Computed properties of NbW4S10 (Cm)

The starting structure is that of WS2 (R3m), with 1/5 of the W replaced by Nb in one ordered arrangement.

r2SCAN+D3(BJ): meta-GGA DFT (our DFT code), gave the structure
HSE06+D3(BJ): hybrid DFT (our DFT code), at the r2SCAN+D3(BJ) geometry
rVV10: plane-wave DFT (our DFT code), relaxed for itself

Computing times, on virtual CPUs of a shared AMD EPYC server
Method | k-points | One run
r2SCAN+D3(BJ) (our DFT code) | 9×9×9 | 2.3 min on 6 CPUs
r2SCAN+D3(BJ) (VASP) | 9×9×9 | not given
rVV10 (our DFT code) | 9×9×9 | 1.8 min on 4 CPUs
r2SCAN (our DFT code) | 9×9×9 | 2.7 min on 2 CPUs
HSE06+D3(BJ) (our DFT code) | 9×9×9 | 3 min on 16 CPUs
HSE12s (our DFT code) | 9×9×9 | 3.8 min on 16 CPUs
One run is the wall time to compute the 15-atom cell from scratch, at fixed geometry with those k-points, plus any analysis of its bands, orbitals and charges, which differs between methods.

The formation energy's elemental references include the S8 molecule. HSE06+D3(BJ) tends to make a metal's bands too wide and its moments too large, so a GGA is often nearer to measurement. The density of states is a broadened average over interpolated bands, and can be 20% or more from the value at the Fermi level itself.

data_NbW4S10
_symmetry_space_group_name_H-M 'Cm'
_symmetry_Int_Tables_number 8
_cell_length_a 12.294
_cell_length_b 3.209
_cell_length_c 14.331
_cell_angle_alpha 90
_cell_angle_beta 106.39
_cell_angle_gamma 90
loop_
_atom_site_label
_atom_site_fract_x
_atom_site_fract_y
_atom_site_fract_z
S1 0.8121 0 0.8809
S2 0.0491 0 0.8472
S3 0.2133 0 0.6831
S4 0.4511 0 0.6494
S5 0.6152 0 0.4857
S6 0.8525 0 0.4519
S7 0.0147 0 0.2889
S8 0.255 0 0.2541
S9 0.4121 0 0.0804
S10 0.6482 0 0.0461
Nb1 0.6004 0 0.2025
W1 0.3979 0 0.7982
W2 0.7996 0 0.6006
W3 0.201 0 0.403
W4 0.9968 0 0.9967

Property | Method and value
Formation energy (eV/atom) | r2SCAN+D3(BJ) gives −1.055, rVV10 gives −0.954
Volume per atom (Å³) | r2SCAN+D3(BJ) gives 18.08, rVV10 gives 18.73
Density of states within 0.4 eV of E_F (states/eV per atom) | r2SCAN+D3(BJ) gives 0.22, HSE06+D3(BJ) gives 0.18, rVV10 gives 0.25

It has no band gap in r2SCAN+D3(BJ), and the states at the Fermi level are mainly W d, Nb d and S p. It has none in HSE06+D3(BJ) or HSE12s either.